Relaxed structures: BaSrF2I2

One point defect at a time was put into BaSrF2I2: Ba-on-Sr antisite; Ba vacancy. The perfect cell has 24 atoms. Its lattice was held, and the atoms relaxed.

BaSrF2I2 (Imma), relaxed in PBE (VASP):
{"group": "Imma", "cell": {"a": 6.249, "b": 6.257, "c": 18.986}, "sites": [["Ba", "4e", 0, 0.25, 0.6728], ["F", "8g", 0.25, 0.0141, 0.25], ["I", "4e", 0, 0.25, 0.412], ["I", "4e", 0, 0.25, 0.9084], ["Sr", "4e", 0, 0.25, 0.1803]]}

A neutral Ba-on-Sr antisite in BaSrF2I2 (Imma), 24-atom cell, relaxed in PBE (VASP):
24
Lattice="8.8425 -0.0057 0 -0.0057 8.8425 0 0.0029 -4.4212 9.4928" pbc="T T T"
F 0.068 0.001 0.024
F 4.362 0.061 0.012
F 2.269 2.15 0.017
F 6.571 2.266 0.017
F 4.477 4.354 0.012
F 8.772 4.415 0.024
F 6.632 6.561 0.019
F 2.201 6.697 0.019
Sr 2.216 0.001 1.343
Sr 6.623 4.414 1.343
Ba 6.633 -0.003 1.485
Ba 2.207 4.418 1.485
I 4.417 6.629 3.03
I -0.001 2.211 3.069
I 4.42 2.208 3.087
I -0.004 6.632 3.072
I 2.271 -0.062 6.438
I 6.574 -0.062 6.379
I 2.266 4.478 6.379
I 6.568 4.478 6.438
Ba 0.001 -2.211 8.028
Ba -0.001 2.211 7.994
Ba 4.42 2.208 8.033
Sr 4.423 -2.213 8.193
